Relaxed structures: Fe3Co4Ni5

Biaxial strain was applied to Fe3Co4Ni5 in the (001) plane. Positive strain is tensile. The atoms and the rest of the lattice relaxed, so that the only stress is the imposed one.

Fe3Co4Ni5 (Pmm2), spin-polarized, relaxed in PBEsol (VASP):
{"group": "Pmm2", "cell": {"a": 3.485, "b": 3.485, "c": 10.435}, "sites": [["Co", "1b", 0, 0.5, 0.8335], ["Co", "1c", 0.5, 0, 0.1679], ["Co", "1c", 0.5, 0, 0.8331], ["Co", "1d", 0.5, 0.5, 0.3324], ["Fe", "1a", 0, 0, 0.332], ["Fe", "1a", 0, 0, 0.669], ["Fe", "1a", 0, 0, 0.9996], ["Ni", "1b", 0, 0.5, 0.1657], ["Ni", "1b", 0, 0.5, 0.4995], ["Ni", "1c", 0.5, 0, 0.4998], ["Ni", "1d", 0.5, 0.5, 0.0007], ["Ni", "1d", 0.5, 0.5, 0.6666]]}

Fe3Co4Ni5 (Pmm2), +0.5% biaxial strain in the (001) plane, spin-polarized, relaxed in PBEsol (VASP):
{"group": "Pmm2", "cell": {"a": 3.502, "b": 3.503, "c": 10.373}, "sites": [["Co", "1b", 0, 0.5, 0.8336], ["Co", "1c", 0.5, 0, 0.1679], ["Co", "1c", 0.5, 0, 0.8332], ["Co", "1d", 0.5, 0.5, 0.3323], ["Fe", "1a", 0, 0, 0.3319], ["Fe", "1a", 0, 0, 0.6692], ["Fe", "1a", 0, 0, 0.9995], ["Ni", "1b", 0, 0.5, 0.1658], ["Ni", "1b", 0, 0.5, 0.4994], ["Ni", "1c", 0.5, 0, 0.4998], ["Ni", "1d", 0.5, 0.5, 0.0007], ["Ni", "1d", 0.5, 0.5, 0.6667]]}

Fe3Co4Ni5 (Pmm2), +1% biaxial strain in the (001) plane, spin-polarized, relaxed in PBEsol (VASP):
{"group": "Pmm2", "cell": {"a": 3.519, "b": 3.52, "c": 10.311}, "sites": [["Co", "1b", 0, 0.5, 0.8336], ["Co", "1c", 0.5, 0, 0.1678], ["Co", "1c", 0.5, 0, 0.8332], ["Co", "1d", 0.5, 0.5, 0.3322], ["Fe", "1a", 0, 0, 0.3318], ["Fe", "1a", 0, 0, 0.6695], ["Fe", "1a", 0, 0, 0.9994], ["Ni", "1b", 0, 0.5, 0.1658], ["Ni", "1b", 0, 0.5, 0.4994], ["Ni", "1c", 0.5, 0, 0.4998], ["Ni", "1d", 0.5, 0.5, 0.0006], ["Ni", "1d", 0.5, 0.5, 0.6668]]}

Fe3Co4Ni5 (Pmm2), +1.5% biaxial strain in the (001) plane, spin-polarized, relaxed in PBEsol (VASP):
{"group": "Pmm2", "cell": {"a": 3.537, "b": 3.537, "c": 10.247}, "sites": [["Co", "1b", 0, 0.5, 0.8336], ["Co", "1c", 0.5, 0, 0.1678], ["Co", "1c", 0.5, 0, 0.8332], ["Co", "1d", 0.5, 0.5, 0.3321], ["Fe", "1a", 0, 0, 0.3318], ["Fe", "1a", 0, 0, 0.6697], ["Fe", "1a", 0, 0, 0.9993], ["Ni", "1b", 0, 0.5, 0.1658], ["Ni", "1b", 0, 0.5, 0.4993], ["Ni", "1c", 0.5, 0, 0.4999], ["Ni", "1d", 0.5, 0.5, 0.0006], ["Ni", "1d", 0.5, 0.5, 0.6669]]}

Fe3Co4Ni5 (Pmm2), +1.5% biaxial strain in the (001) plane, other dimensions held, spin-polarized, relaxed in PBEsol (VASP):
{"group": "Pmm2", "cell": {"a": 3.537, "b": 3.537, "c": 10.435}, "sites": [["Co", "1b", 0, 0.5, 0.8336], ["Co", "1c", 0.5, 0, 0.1679], ["Co", "1c", 0.5, 0, 0.8332], ["Co", "1d", 0.5, 0.5, 0.3322], ["Fe", "1a", 0, 0, 0.3319], ["Fe", "1a", 0, 0, 0.6694], ["Fe", "1a", 0, 0, 0.9995], ["Ni", "1b", 0, 0.5, 0.1658], ["Ni", "1b", 0, 0.5, 0.4993], ["Ni", "1c", 0.5, 0, 0.4998], ["Ni", "1d", 0.5, 0.5, 0.0007], ["Ni", "1d", 0.5, 0.5, 0.6667]]}
